Relaxed structures: FeSi2

Biaxial strain was applied to FeSi2 in the (100) plane. Positive strain is tensile. The atoms and the rest of the lattice relaxed, so that the only stress is the imposed one.

FeSi2 (Cmce), relaxed in PBEsol0:
{"group": "Cmce", "cell": {"a": 9.712, "b": 7.607, "c": 7.676}, "sites": [["Fe", "8d", 0.2158, 0, 0], ["Fe", "8f", 0, 0.1927, 0.1851], ["Si", "16g", 0.1269, 0.0439, 0.727], ["Si", "16g", 0.1285, 0.2268, 0.4495]]}

FeSi2 (Cmce), -3% biaxial strain in the (100) plane, relaxed in HSE06:
{"group": "Cmce", "cell": {"a": 9.94, "b": 7.421, "c": 7.496}, "sites": [["Fe", "8d", 0.2156, 0, 0], ["Fe", "8f", 0, 0.1917, 0.1842], ["Si", "16g", 0.1271, 0.0444, 0.7266], ["Si", "16g", 0.1279, 0.2261, 0.4503]]}

FeSi2 (Cmce), -3% biaxial strain in the (100) plane, relaxed in PBEsol:
{"group": "Cmce", "cell": {"a": 9.95, "b": 7.477, "c": 7.513}, "sites": [["Fe", "8d", 0.216, 0, 0], ["Fe", "8f", 0, 0.1911, 0.1865], ["Si", "16g", 0.1265, 0.0454, 0.7263], ["Si", "16g", 0.1279, 0.2258, 0.4505]]}

FeSi2 (Cmce), -3% biaxial strain in the (100) plane, relaxed in r2SCAN:
{"group": "Cmce", "cell": {"a": 9.974, "b": 7.473, "c": 7.522}, "sites": [["Fe", "8d", 0.2166, 0, 0], ["Fe", "8f", 0, 0.192, 0.1868], ["Si", "16g", 0.1267, 0.0449, 0.7266], ["Si", "16g", 0.1278, 0.226, 0.4511]]}

FeSi2 (Cmce), -3% biaxial strain in the (100) plane, relaxed in PBEsol0:
{"group": "Cmce", "cell": {"a": 9.87, "b": 7.379, "c": 7.445}, "sites": [["Fe", "8d", 0.2153, 0, 0], ["Fe", "8f", 0, 0.1914, 0.1843], ["Si", "16g", 0.127, 0.0445, 0.7265], ["Si", "16g", 0.128, 0.2262, 0.4503]]}

FeSi2 (Cmce), -1.5% biaxial strain in the (100) plane, relaxed in HSE06:
{"group": "Cmce", "cell": {"a": 9.854, "b": 7.536, "c": 7.612}, "sites": [["Fe", "8d", 0.2157, 0, 0], ["Fe", "8f", 0, 0.1924, 0.1846], ["Si", "16g", 0.127, 0.0442, 0.7269], ["Si", "16g", 0.1282, 0.2264, 0.4499]]}

FeSi2 (Cmce), -1.5% biaxial strain in the (100) plane, relaxed in PBEsol:
{"group": "Cmce", "cell": {"a": 9.861, "b": 7.593, "c": 7.629}, "sites": [["Fe", "8d", 0.216, 0, 0], ["Fe", "8f", 0, 0.1916, 0.1869], ["Si", "16g", 0.1265, 0.0453, 0.7264], ["Si", "16g", 0.1281, 0.226, 0.4501]]}

FeSi2 (Cmce), -1.5% biaxial strain in the (100) plane, relaxed in r2SCAN:
{"group": "Cmce", "cell": {"a": 9.889, "b": 7.589, "c": 7.639}, "sites": [["Fe", "8d", 0.2166, 0, 0], ["Fe", "8f", 0, 0.1925, 0.1872], ["Si", "16g", 0.1267, 0.0447, 0.7268], ["Si", "16g", 0.128, 0.2262, 0.4508]]}

FeSi2 (Cmce), -1.5% biaxial strain in the (100) plane, relaxed in PBEsol0:
{"group": "Cmce", "cell": {"a": 9.787, "b": 7.493, "c": 7.56}, "sites": [["Fe", "8d", 0.2155, 0, 0], ["Fe", "8f", 0, 0.192, 0.1847], ["Si", "16g", 0.1269, 0.0443, 0.7267], ["Si", "16g", 0.1282, 0.2265, 0.4499]]}

FeSi2 (Cmce), +1.5% biaxial strain in the (100) plane, relaxed in HSE06:
{"group": "Cmce", "cell": {"a": 9.71, "b": 7.765, "c": 7.843}, "sites": [["Fe", "8d", 0.2165, 0, 0], ["Fe", "8f", 0, 0.1938, 0.1855], ["Si", "16g", 0.1269, 0.0434, 0.7275], ["Si", "16g", 0.1286, 0.2272, 0.4492]]}

FeSi2 (Cmce), +1.5% biaxial strain in the (100) plane, relaxed in PBEsol:
{"group": "Cmce", "cell": {"a": 9.712, "b": 7.824, "c": 7.862}, "sites": [["Fe", "8d", 0.2165, 0, 0], ["Fe", "8f", 0, 0.1928, 0.1879], ["Si", "16g", 0.1265, 0.0445, 0.7268], ["Si", "16g", 0.1286, 0.2266, 0.4495]]}

FeSi2 (Cmce), +1.5% biaxial strain in the (100) plane, relaxed in r2SCAN:
{"group": "Cmce", "cell": {"a": 9.748, "b": 7.82, "c": 7.871}, "sites": [["Fe", "8d", 0.2173, 0, 0], ["Fe", "8f", 0, 0.1938, 0.1884], ["Si", "16g", 0.1266, 0.044, 0.7273], ["Si", "16g", 0.1284, 0.2269, 0.4504]]}

FeSi2 (Cmce), +1.5% biaxial strain in the (100) plane, relaxed in PBEsol0:
{"group": "Cmce", "cell": {"a": 9.645, "b": 7.721, "c": 7.79}, "sites": [["Fe", "8d", 0.2162, 0, 0], ["Fe", "8f", 0, 0.1935, 0.1856], ["Si", "16g", 0.1268, 0.0435, 0.7273], ["Si", "16g", 0.1287, 0.2272, 0.4491]]}

FeSi2 (Cmce), +3% biaxial strain in the (100) plane, relaxed in HSE06:
{"group": "Cmce", "cell": {"a": 9.648, "b": 7.88, "c": 7.959}, "sites": [["Fe", "8d", 0.2172, 0, 0], ["Fe", "8f", 0, 0.1946, 0.1859], ["Si", "16g", 0.1268, 0.043, 0.7279], ["Si", "16g", 0.1288, 0.2276, 0.4487]]}

FeSi2 (Cmce), +3% biaxial strain in the (100) plane, relaxed in PBEsol:
{"group": "Cmce", "cell": {"a": 9.65, "b": 7.94, "c": 7.978}, "sites": [["Fe", "8d", 0.217, 0, 0], ["Fe", "8f", 0, 0.1935, 0.1885], ["Si", "16g", 0.1264, 0.0441, 0.7271], ["Si", "16g", 0.1288, 0.227, 0.4491]]}

FeSi2 (Cmce), +3% biaxial strain in the (100) plane, relaxed in r2SCAN:
{"group": "Cmce", "cell": {"a": 9.689, "b": 7.936, "c": 7.988}, "sites": [["Fe", "8d", 0.2179, 0, 0], ["Fe", "8f", 0, 0.1945, 0.189], ["Si", "16g", 0.1266, 0.0435, 0.7277], ["Si", "16g", 0.1286, 0.2272, 0.4502]]}

FeSi2 (Cmce), +3% biaxial strain in the (100) plane, relaxed in PBEsol0:
{"group": "Cmce", "cell": {"a": 9.584, "b": 7.836, "c": 7.906}, "sites": [["Fe", "8d", 0.2168, 0, 0], ["Fe", "8f", 0, 0.1942, 0.1861], ["Si", "16g", 0.1267, 0.043, 0.7277], ["Si", "16g", 0.1289, 0.2276, 0.4487]]}

FeSi2 (Cmce), +3% biaxial strain in the (100) plane, other dimensions held, relaxed in HSE06:
{"group": "Cmce", "cell": {"a": 9.779, "b": 7.88, "c": 7.959}, "sites": [["Fe", "8d", 0.2175, 0, 0], ["Fe", "8f", 0, 0.1949, 0.1863], ["Si", "16g", 0.1269, 0.0425, 0.7283], ["Si", "16g", 0.1285, 0.2277, 0.4499]]}

FeSi2 (Cmce), +3% biaxial strain in the (100) plane, other dimensions held, relaxed in PBEsol:
{"group": "Cmce", "cell": {"a": 9.782, "b": 7.94, "c": 7.978}, "sites": [["Fe", "8d", 0.2176, 0, 0], ["Fe", "8f", 0, 0.1939, 0.1892], ["Si", "16g", 0.1264, 0.0436, 0.7276], ["Si", "16g", 0.1284, 0.2272, 0.4505]]}

FeSi2 (Cmce), +3% biaxial strain in the (100) plane, other dimensions held, relaxed in r2SCAN:
{"group": "Cmce", "cell": {"a": 9.815, "b": 7.936, "c": 7.988}, "sites": [["Fe", "8d", 0.2183, 0, 0], ["Fe", "8f", 0, 0.1949, 0.1895], ["Si", "16g", 0.1266, 0.0431, 0.7281], ["Si", "16g", 0.1283, 0.2274, 0.4513]]}

FeSi2 (Cmce), +3% biaxial strain in the (100) plane, other dimensions held, relaxed in PBEsol0:
{"group": "Cmce", "cell": {"a": 9.713, "b": 7.836, "c": 7.906}, "sites": [["Fe", "8d", 0.2172, 0, 0], ["Fe", "8f", 0, 0.1946, 0.1864], ["Si", "16g", 0.1268, 0.0426, 0.7281], ["Si", "16g", 0.1286, 0.2277, 0.4499]]}
